Monoclinic Ba3RuPd4Au4 from first principles

Ba3RuPd4Au4 was built from Ca3PtPd8 (R-3m) by replacing Ca by Ba, then making a 2 + 2 superlattice of Pd and Au (11-20) planes (on the ordered crystal's own axes), then replacing Pt by Ru.

Structure relaxed by r2SCAN in our DFT code. Relaxed separately: the hybrid HSE06 (our DFT code) and PBEsol (our DFT code).

Computing times, on virtual CPUs of a shared AMD EPYC server
Method | k-points | One run
r2SCAN (our DFT code) | 5×3×3 | 2.7 min on 2 CPUs
r2SCAN (VASP) | 5×3×3 | not given
PBEsol (our DFT code) | 5×3×3 | 1.8 min on 2 CPUs
r2SCAN+rVV10 (our DFT code) | 5×3×3 | 96 s on 2 CPUs
HISS+SOC (our DFT code) | 5×3×3 | 24 min on 16 CPUs
HSE06 (our DFT code) | 5×3×3 | 3 min on 12 CPUs
One run is the wall time to compute the 24-atom cell from scratch, at fixed geometry with those k-points, plus any analysis of its bands, orbitals and charges, which differs between methods.

HSE06 tends to make a metal's bands too wide and its moments too large, so a GGA is often nearer to measurement. The density of states is a broadened average over interpolated bands, and can be 20% or more from the value at the Fermi level itself.

Method | Formation energy (eV/atom) | Volume per atom (Å³) | Density of states within 0.4 eV of E_F (states/eV per atom)
r2SCAN | −0.427 | 21.41 | 0.58
HSE06 | −0.434 | 21.46 | 0.37
PBEsol | −0.375 | 20.60 | 0.62

It has no band gap in r2SCAN, and the states at the Fermi level are mainly Ru d and Pd d. It has none in HISS+SOC or HSE06 either.

At 0 K, the machine-learned potential PET-OMat-S finds no imaginary vibration in a supercell of 48 atoms.

data_Ba3RuPd4Au4
_symmetry_space_group_name_H-M 'P2'
_symmetry_Int_Tables_number 3
_cell_length_a 9.714
_cell_length_b 5.687
_cell_length_c 9.876
_cell_angle_alpha 90
_cell_angle_beta 109.66
_cell_angle_gamma 90
loop_
_atom_site_label
_atom_site_fract_x
_atom_site_fract_y
_atom_site_fract_z
Ba1 0 0.9885 0
Ba2 0 0.5188 0.5
Ba3 0.4212 0.0039 0.1407
Ba4 0.5656 0.4983 0.3546
Au1 0.0059 0.026 0.6729
Pd1 0.0028 0.4821 0.1648
Au2 0.2533 0.006 0.5839
Pd2 0.2487 0.4947 0.0816
Au3 0.7512 0.7441 0.164
Pd3 0.2498 0.2458 0.3337
Au4 0.244 0.7427 0.3296
Pd4 0.7435 0.2547 0.1612
Ru1 0.5 0.9975 0.5
Ru2 0.5 0.4986 0